Relaxed structures: Cs2PdI6

One point defect at a time was put into Cs2PdI6: Pd vacancy; Cs vacancy. The perfect cell has 36 atoms. Its lattice was held, and the atoms relaxed.

Cs2PdI6 (Fm-3m), relaxed in PBEsol (VASP):
{"group": "Fm-3m", "cell": {"a": 11.18}, "sites": [["Cs", "8c", 0.25, 0.25, 0.25], ["I", "24e", 0, 0, 0.2407], ["Pd", "4a", 0, 0, 0]]}

A neutral Pd vacancy in Cs2PdI6 (Fm-3m), 36-atom cell, spin-polarized, relaxed in PBEsol (VASP):
{"group": "Pm-3m", "cell": {"a": 11.18}, "sites": [["Cs", "8g", 0.2468, 0.2468, 0.2468], ["I", "6e", 0, 0, 0.2746], ["I", "6f", 0.2396, 0.5, 0.5], ["I", "12h", 0, 0.2603, 0.5], ["Pd", "3c", 0, 0.5, 0.5]]}

A neutral Cs vacancy in Cs2PdI6 (Fm-3m), 36-atom cell, spin-polarized, relaxed in PBEsol (VASP):
{"group": "P-43m", "cell": {"a": 11.18}, "sites": [["Cs", "1a", 0, 0, 0], ["Cs", "3c", 0, 0.5, 0.5], ["Cs", "3d", 0, 0, 0.5], ["I", "12i", 0.0093, 0.2505, 0.7495], ["I", "12i", 0.2511, 0.2511, 0.5098], ["Pd", "4e", 0.2503, 0.2503, 0.7497]]}
